Relaxed structures: Sc6AlN7

The amount of Zr in Sc6AlN7 was varied, by putting it in place of one Sc atom (site 1 of 3) in cells of 28 and 14 atoms. In each cell the atoms and the lattice relaxed.

Sc6AlN7 (I4/mmm), relaxed in r2SCAN (our DFT code):
{"group": "I4/mmm", "cell": {"a": 3.155, "c": 30.969}, "sites": [["Al", "2a", 0, 0, 0], ["N", "2b", 0, 0, 0.5], ["N", "4e", 0, 0, 0.0663], ["N", "4e", 0, 0, 0.2134], ["N", "4e", 0, 0, 0.3591], ["Sc", "4e", 0, 0, 0.1406], ["Sc", "4e", 0, 0, 0.2865], ["Sc", "4e", 0, 0, 0.4323]]}

Sc6AlN7 (I4/mmm), relaxed in BEEF-vdW (VASP):
{"group": "I4/mmm", "cell": {"a": 3.173, "c": 31.144}, "sites": [["Al", "2a", 0, 0, 0], ["N", "2b", 0, 0, 0.5], ["N", "4e", 0, 0, 0.0664], ["N", "4e", 0, 0, 0.2135], ["N", "4e", 0, 0, 0.359], ["Sc", "4e", 0, 0, 0.1406], ["Sc", "4e", 0, 0, 0.2864], ["Sc", "4e", 0, 0, 0.4323]]}

Zr substituting for Sc (site 1 of 3) in Sc6AlN7 (I4/mmm), 8.33% Zr, relaxed in r2SCAN (our DFT code):
28
Lattice="-3.157 3.157 0 -3.1553 -3.1553 0 1.5776 1.5776 15.5412" pbc="T T T"
N -1.578 -1.578 0.007
N -1.579 1.579 0.001
Al -3.156 0.001 0.064
Al 0 0 0.065
N -3.156 0.001 2.052
N 0 0 2.052
Sc -1.578 1.579 2.138
Sc -1.578 -1.578 2.158
N -1.578 -1.578 4.368
Sc -3.156 0.001 4.394
Sc 0 0 4.393
N -1.579 1.578 4.37
Sc -1.578 -1.578 6.633
N -3.156 0.001 6.626
N 0 0 6.629
Sc -1.579 1.578 6.631
N -1.578 -1.578 8.902
Sc -3.156 0.001 8.871
Sc 0 0 8.859
N -1.579 1.579 8.903
Sc -1.578 -1.578 11.095
Sc -1.579 1.578 11.096
N -3.156 0.001 11.162
N 0 0 11.187
Sc -3.156 0.001 13.421
Zr 0 0 13.42
N -1.578 -1.578 13.498
N -1.579 1.578 13.498

Zr substituting for Sc (site 1 of 3) in Sc6AlN7 (I4/mmm), 8.33% Zr, relaxed in PBEsol (our DFT code):
28
Lattice="-3.1352 3.1352 0 -3.1344 -3.1344 0 1.5672 1.5672 15.4612" pbc="T T T"
N -1.567 -1.567 0.007
N -1.568 1.568 -0.001
Al -3.135 0 0.067
Al 0 0 0.067
N -3.135 0 2.061
N 0 0 2.061
Sc -1.568 1.568 2.142
Sc -1.567 -1.567 2.161
N -1.567 -1.567 4.353
Sc -3.135 0 4.377
Sc 0 0 4.377
N -1.568 1.568 4.355
Sc -1.567 -1.567 6.602
N -3.135 0 6.595
N 0 0 6.597
Sc -1.568 1.568 6.6
Sc -3.135 0 8.823
Sc 0 0 8.812
N -1.567 -1.567 8.853
N -1.568 1.568 8.854
Sc -1.567 -1.567 11.034
Sc -1.568 1.568 11.033
N -3.135 0 11.098
N 0 0 11.119
Sc -3.135 0 13.337
Zr 0 0 13.336
N -1.567 -1.567 13.407
N -1.568 1.568 13.407

Zr substituting for Sc (site 1 of 3) in Sc6AlN7 (I4/mmm), 8.33% Zr, relaxed in BEEF-vdW (VASP):
28
Lattice="-3.1737 3.1737 0 -3.1721 -3.1721 0 1.586 1.586 15.6258" pbc="T T T"
N -1.586 -1.586 0.004
N -1.587 1.587 -0.001
Al -3.173 0.001 0.064
Al 0 0 0.064
N -3.173 0.001 2.065
N 0 0 2.065
Sc -1.586 -1.586 2.173
Sc -1.587 1.587 2.152
N -1.586 -1.586 4.393
Sc -3.173 0.001 4.421
Sc 0 0 4.421
N -1.587 1.587 4.396
Sc -1.586 -1.586 6.671
N -3.173 0.001 6.663
N 0 0 6.666
Sc -1.587 1.587 6.669
Sc -3.173 0.001 8.92
Sc 0 0 8.907
N -1.586 -1.586 8.951
N -1.587 1.587 8.951
Sc -1.586 -1.586 11.155
N -3.173 0.001 11.221
N 0 0 11.247
Sc -1.587 1.587 11.155
Sc -3.173 0.001 13.491
Zr 0 0 13.491
N -1.586 -1.586 13.567
N -1.587 1.587 13.567

Zr substituting for Sc (site 1 of 3) in Sc6AlN7 (I4/mmm), 8.33% Zr, relaxed in HSE06 (our DFT code):
28
Lattice="-3.1487 3.1487 0 -3.1485 -3.1485 0 1.5742 1.5742 15.5" pbc="T T T"
N -1.574 -1.574 0.005
N -1.574 1.574 0
Al -3.149 0 0.058
Al 0 0 0.058
N -3.149 0 2.048
N 0 0 2.048
Sc -1.574 -1.574 2.145
Sc -1.574 1.574 2.126
N -1.574 -1.574 4.355
Sc -3.149 0 4.379
Sc 0 0 4.379
N -1.574 1.574 4.358
Sc -1.574 -1.574 6.618
N -3.149 0 6.609
N 0 0 6.612
Sc -1.574 1.574 6.616
Sc 0 0 8.841
N -1.574 -1.574 8.881
Sc -3.149 0 8.854
N -1.574 1.574 8.881
Sc -1.574 -1.574 11.074
N -3.149 0 11.133
Sc -1.574 1.574 11.075
N 0 0 11.163
Sc -3.149 0 13.386
Zr 0 0 13.386
N -1.574 -1.574 13.456
N -1.574 1.574 13.456

Zr substituting for Sc (site 1 of 3) in Sc6AlN7 (I4/mmm), 16.7% Zr, relaxed in r2SCAN (our DFT code):
14
Lattice="0 -3.1652 0 -3.1652 0 0 1.5826 -1.5826 -15.5529" pbc="T T T"
N 0 -3.165 -15.543
Al -1.583 -1.583 -15.461
N -1.583 -1.583 -13.497
Sc 0 -3.165 -13.383
N 0 -3.165 -11.183
Sc -1.583 -1.583 -11.14
Sc 0 -3.165 -8.907
N -1.583 -1.583 -8.929
N 0 -3.165 -6.658
Sc -1.583 -1.583 -6.684
Sc 0 -3.165 -4.473
N -1.583 -1.583 -4.385
Zr -1.583 -1.583 -2.147
N 0 -3.165 -2.035

Zr substituting for Sc (site 1 of 3) in Sc6AlN7 (I4/mmm), 16.7% Zr, relaxed in PBEsol (our DFT code):
14
Lattice="0 -3.1429 0 -3.1429 0 0 1.5715 -1.5715 -15.4796" pbc="T T T"
N 0 -3.143 -15.472
Al -1.571 -1.571 -15.381
N -1.571 -1.571 -13.413
Sc 0 -3.143 -13.304
N 0 -3.143 -11.123
Sc -1.571 -1.571 -11.079
Sc 0 -3.143 -8.86
N -1.571 -1.571 -8.885
Sc -1.571 -1.571 -6.653
N 0 -3.143 -6.631
Sc 0 -3.143 -4.456
N -1.571 -1.571 -4.376
Zr -1.571 -1.571 -2.153
N 0 -3.143 -2.05

Zr substituting for Sc (site 1 of 3) in Sc6AlN7 (I4/mmm), 16.7% Zr, relaxed in BEEF-vdW (VASP):
14
Lattice="0 -3.1813 0 -3.1813 0 0 1.5907 -1.5907 -15.6367" pbc="T T T"
N 0 -3.181 -15.632
Al -1.591 -1.591 -15.544
N -1.591 -1.591 -13.569
Sc 0 -3.181 -13.452
N 0 -3.181 -11.242
Sc -1.591 -1.591 -11.194
Sc 0 -3.181 -8.951
N -1.591 -1.591 -8.977
N 0 -3.181 -6.694
Sc -1.591 -1.591 -6.718
Sc 0 -3.181 -4.496
N -1.591 -1.591 -4.411
Zr -1.591 -1.591 -2.163
N 0 -3.181 -2.052

Zr substituting for Sc (site 1 of 3) in Sc6AlN7 (I4/mmm), 16.7% Zr, relaxed in HSE06 (our DFT code):
14
Lattice="0 -3.1547 0 -3.1547 0 0 1.5773 -1.5773 -15.5259" pbc="T T T"
N 0 -3.155 -15.518
Al -1.577 -1.577 -15.438
N -1.577 -1.577 -13.474
Sc 0 -3.155 -13.365
N 0 -3.155 -11.165
Sc -1.577 -1.577 -11.12
Sc 0 -3.155 -8.889
N -1.577 -1.577 -8.913
Sc -1.577 -1.577 -6.667
N 0 -3.155 -6.645
Sc 0 -3.155 -4.456
N -1.577 -1.577 -4.376
Zr -1.577 -1.577 -2.141
N 0 -3.155 -2.04
